Cubic MgZnRh4O8 from first principles

MgZnRh4O8 was built from MgRh2O4 (Fd-3m) by replacing 50% of the Mg by Zn in an ordered pattern.

Method
We optimised the atoms and lattice with plane-wave PBE in VASP, keeping the symmetry. We then ran the hybrid HSE06@PBE (GPAW) on the result. For comparison we relaxed it with PBE+U (Quantum ESPRESSO; U = 7.5 eV on Zn 3d with atomic projectors) and the machine-learned potential MACE-MPA-0.

Computing times, on virtual CPUs of a shared server
Method | k-points | One run
PBE (VASP) | 5×5×5 | not given
PBE+U (Quantum ESPRESSO) | 5×5×5 | not given
r2SCAN (GPAW) | 5×5×5 | 10 min on 6 CPUs
HSE06@PBE (GPAW) | 3×3×3 | 4.4 min on 4 CPUs
MACE-MPA-0 | n/a | under 1 s on 1 CPU
One run is the wall time to compute the 14-atom cell from scratch, at fixed geometry with those k-points, plus any analysis of its bands, orbitals and charges, which differs between methods.

The HSE06@PBE k-mesh misses a band edge, which was reached by a step of 0.47 eV along the PBE bands.

Structure
The crystal is cubic, F-43m (No. 216), with a = 8.620 Å. Its sites are O 16e (0.114, 0.114, 0.114), 16e (0.136, 0.136, 0.636); Zn 4c (1/4, 1/4, 1/4); Mg 4b (0, 0, 1/2); Rh 16e (0.125, 0.125, 0.875). Mg has 4 O at 2.02 Å; Zn has 4 O at 2.03 Å; Rh has 6 O at 2.07 Å.

Properties
Band gap (eV): PBE gives 0.82, HSE06@PBE gives 2.58, PBE+U gives 0.81
Formation energy (eV/atom): PBE gives −1.122, MACE-MPA-0 gives −1.223
Volume per atom (Å³): PBE gives 11.44, PBE+U gives 11.49, MACE-MPA-0 gives 11.59
Bulk modulus (GPa): PBE gives 172, MACE-MPA-0 gives 161
Harmonic-mean electron mass (m_e): PBE+U gives 0.574
Harmonic-mean hole mass (m_e): PBE+U gives 2.48
Shear modulus (GPa): PBE gives 56, MACE-MPA-0 gives 41
Debye temperature from elasticity (K): PBE gives 435, MACE-MPA-0 gives 373

In PBE the gap is direct; the valence edge is mainly Rh d and O p; the conduction edge is mainly Rh d.

Stability
At 0 K, PBE finds no imaginary vibration at the zone centre.